Zr3SiO4 (Imm2)

This crystal was built from Ti3SnO4 (Imm2; itself made from TiO by substitution) by replacing Sn by Si, then replacing Ti by Zr.

Method
The geometry is from PBEsol (VASP, 520 eV cutoff) under symmetry constraints. Values from the machine-learned potential PET-OMat-S follow a separate relaxation.

Computing times, on virtual CPUs of a shared server
Method | k-points | One run
PBEsol (VASP) | 13×13×13 | 3 min on 4 CPUs
PET-OMat-S | n/a | under 1 s on 1 CPU
One run is the wall time to compute the 8-atom cell from scratch, at fixed geometry with those k-points, plus any analysis of its bands, orbitals and charges, which differs between methods.

A machine-learned potential finds that this structure, once disturbed, distorts and gains at least 119 meV per atom. The density of states is a broadened average over interpolated bands, and can be 20% or more from the value at the Fermi level itself.

Properties
Property | PBEsol | PET-OMat-S
Formation energy (eV/atom) | −2.235 | n/a
Volume per atom (Å³) | 12.42 | 12.70
Density of states at E_F (states/eV per atom) | 0.32 | n/a

It has no band gap in PBEsol, and the states at the Fermi level are mainly Zr d.

Stability
At 0 K, PET-OMat-S finds it unstable, with imaginary vibration at the zone centre (down to 225i cm⁻¹).

Structure
{"space_group": "Imm2 (No. 44)", "abc_angstrom": [2.97, 12.443, 5.375], "angles": [90, 90, 90], "sites": [["O", "4d", 0, 0.1375, 0.954], ["O", "4d", 0, 0.3538, 0.9633], ["Zr", "2b", 0, 0.5, 0.4563], ["Zr", "4d", 0, 0.2505, 0.2922], ["Si", "2a", 0, 0, 0.4582]]}